Crystal record: PbGeO2Te (I4mm)

This crystal was derived from PbSnO2Se (I4mm; itself made from Bi2O2Se by substitution) by replacing Se by Te, then replacing Sn by Ge.

We optimised the atoms and lattice with plane-wave PBEsol in our DFT code, keeping the symmetry. For comparison we relaxed it with the machine-learned potential MACE-MPA-0 and r2SCAN+rVV10 (our DFT code).

Computing times, on virtual CPUs of a shared Intel Xeon (Granite Rapids) server
Method | k-points | One run
PBEsol (our DFT code) | 11×11×11 | 2 min on 1 CPU
r2SCAN+rVV10 (our DFT code) | 11×11×11 | 2.1 min on 1 CPU
MACE-MPA-0 | n/a | under 1 s on 1 CPU
One run is the wall time to compute the 5-atom cell from scratch, at fixed geometry with those k-points, plus any analysis of its bands, orbitals and charges, which differs between methods.

A machine-learned potential finds that this structure, once disturbed, distorts and gains at least 225 meV per atom. The density of states is a broadened average over interpolated bands, and can be 20% or more from the value at the Fermi level itself.

Formation energy (eV/atom): PBEsol gives −0.735, MACE-MPA-0 gives −0.827, r2SCAN+rVV10 gives −0.782
Volume per atom (Å³): PBEsol gives 17.96, MACE-MPA-0 gives 19.31, r2SCAN+rVV10 gives 19.31
Density of states at E_F (states/eV per atom): PBEsol gives 0.43, r2SCAN+rVV10 gives 0.35

It has no band gap in PBEsol. Local-orbital PBE in the program CP2K disagrees on the volume per atom, giving 20.84 Å³.

At 0 K, MACE-MPA-0 finds it unstable against strain.

data_PbGeO2Te
_symmetry_space_group_name_H-M 'I4mm'
_symmetry_Int_Tables_number 107
_cell_length_a 3.631
_cell_length_b 3.631
_cell_length_c 13.628
_cell_angle_alpha 90
_cell_angle_beta 90
_cell_angle_gamma 90
loop_
_atom_site_label
_atom_site_fract_x
_atom_site_fract_y
_atom_site_fract_z
O1 0 0.5 0.265
Te1 0 0 0.9856
Ge1 0 0 0.3296
Pb1 0 0 0.6548